Re4S4Te3Se (R3m)

Re4S4Te3Se was derived from ReSTe (F-43m) by replacing 25% of the Te by Se in an ordered pattern.

The DFT code relaxed the cell in r2SCAN, with the DFT code's soft PAW datasets, plane waves to 500 eV, Gaussian smearing of 0.1 eV. A copy was also relaxed with the hybrid HSE06, PBEsol and the machine-learned potential MACE-MPA-0.

Computing times, on virtual CPUs of a shared AMD EPYC server
Method | k-points | One run
r2SCAN | 5×5×5 | 1.9 min on 1 CPU
PBEsol | 5×5×5 | 46 s on 1 CPU
HSE06 | 5×5×5 | 2.5 min on 6 CPUs
HISS | 5×5×5 | 1.8 min on 6 CPUs
MACE-MPA-0 | n/a | under 1 s on 1 CPU
One run is the wall time to compute the 12-atom cell from scratch, at fixed geometry with those k-points, plus any analysis of its bands, orbitals and charges, which differs between methods.

Spin-orbit coupling is left out of the properties listed below, though the crystal holds Re and Te. The formation energy's elemental references include the S8 molecule. The density of states is a broadened average over interpolated bands, and can be 20% or more from the value at the Fermi level itself.

data_Re4S4Te3Se
_symmetry_space_group_name_H-M 'R3m'
_symmetry_Int_Tables_number 160
_cell_length_a 7.042
_cell_length_b 7.042
_cell_length_c 17.622
_cell_angle_alpha 90
_cell_angle_beta 90
_cell_angle_gamma 120
loop_
_atom_site_label
_atom_site_fract_x
_atom_site_fract_y
_atom_site_fract_z
S1 0 0 0.8744
S2 0.3488 0.1744 0.044
Se1 0 0 0.3652
Te1 0.1649 0.3299 0.2082
Re1 0 0 0.0973
Re2 0.4017 0.2008 0.3021

Property | r2SCAN | HSE06 | PBEsol | MACE-MPA-0
Band gap (eV) | 0.13 | 0.46 | 0.00 | n/a
Formation energy (eV/atom) | −0.478 | −0.489 | −0.451 | −0.426
Volume per atom (Å³) | 21.02 | 20.66 | 20.37 | 21.33
Bulk modulus (GPa) | n/a | n/a | 85 | 87
Density of states within 0.4 eV of E_F (states/eV per atom) | n/a | n/a | 0.19 | n/a
Shear modulus (GPa) | n/a | n/a | 47 | 44

At 0 K, r2SCAN finds no imaginary vibration at the zone centre. Its r2SCAN energy of mixing from ReSTe and ReSSe in the F-43m structure is +10 meV/atom.